Relaxed structures: MgCdGa4O8

A uniaxial stress strained MgCdGa4O8 along [110]. Positive strain is tensile. The atoms and the rest of the lattice relaxed, so that the only stress is the imposed one.

MgCdGa4O8 (F-43m), -2% uniaxial strain along [110], relaxed in PBEsol (VASP):
{"group": "Imm2", "cell": {"a": 5.898, "b": 6.013, "c": 8.629}, "sites": [["Cd", "2b", 0, 0.5, 0.7535], ["Ga", "4c", 0.2486, 0.5, 0.3745], ["Ga", "4d", 0, 0.2508, 0.1253], ["Mg", "2a", 0, 0, 0.4984], ["O", "4c", 0.2177, 0, 0.1054], ["O", "4c", 0.2286, 0.5, 0.138], ["O", "4d", 0, 0.2158, 0.8948], ["O", "4d", 0, 0.2717, 0.3611]]}

MgCdGa4O8 (F-43m), -1% uniaxial strain along [110], relaxed in PBEsol (VASP):
{"group": "Imm2", "cell": {"a": 5.958, "b": 6.016, "c": 8.57}, "sites": [["Cd", "2b", 0, 0.5, 0.7518], ["Ga", "4c", 0.2488, 0.5, 0.3745], ["Ga", "4d", 0, 0.2509, 0.1254], ["Mg", "2a", 0, 0, 0.4992], ["O", "4c", 0.2161, 0, 0.1063], ["O", "4c", 0.2275, 0.5, 0.1374], ["O", "4d", 0, 0.2152, 0.8938], ["O", "4d", 0, 0.2727, 0.3621]]}

MgCdGa4O8 (F-43m), +1% uniaxial strain along [110], relaxed in PBEsol (VASP):
{"group": "Imm2", "cell": {"a": 6.021, "b": 6.078, "c": 8.451}, "sites": [["Cd", "2b", 0, 0.5, 0.2482], ["Ga", "4c", 0.2489, 0.5, 0.6256], ["Ga", "4d", 0, 0.2508, 0.8745], ["Mg", "2a", 0, 0, 0.5008], ["O", "4c", 0.2139, 0, 0.8917], ["O", "4c", 0.2255, 0.5, 0.8643], ["O", "4d", 0, 0.2131, 0.1082], ["O", "4d", 0, 0.2747, 0.6362]]}

MgCdGa4O8 (F-43m), +2% uniaxial strain along [110], relaxed in PBEsol (VASP):
{"group": "Imm2", "cell": {"a": 6.024, "b": 6.138, "c": 8.391}, "sites": [["Cd", "2b", 0, 0.5, 0.7538], ["Ga", "4c", 0.2488, 0.5, 0.3743], ["Ga", "4d", 0, 0.2505, 0.1255], ["Mg", "2a", 0, 0, 0.4983], ["O", "4c", 0.2134, 0, 0.1094], ["O", "4c", 0.2246, 0.5, 0.1346], ["O", "4d", 0, 0.2117, 0.8908], ["O", "4d", 0, 0.2757, 0.3644]]}

MgCdGa4O8 (F-43m), +2% uniaxial strain along [110], other dimensions held, relaxed in PBEsol (VASP):
{"group": "Imm2", "cell": {"a": 6.018, "b": 6.138, "c": 8.511}, "sites": [["Cd", "2b", 0, 0.5, 0.2462], ["Ga", "4c", 0.2488, 0.5, 0.6256], ["Ga", "4d", 0, 0.2505, 0.8746], ["Mg", "2a", 0, 0, 0.5016], ["O", "4c", 0.2145, 0, 0.892], ["O", "4c", 0.2254, 0.5, 0.8641], ["O", "4d", 0, 0.2127, 0.1078], ["O", "4d", 0, 0.275, 0.637]]}
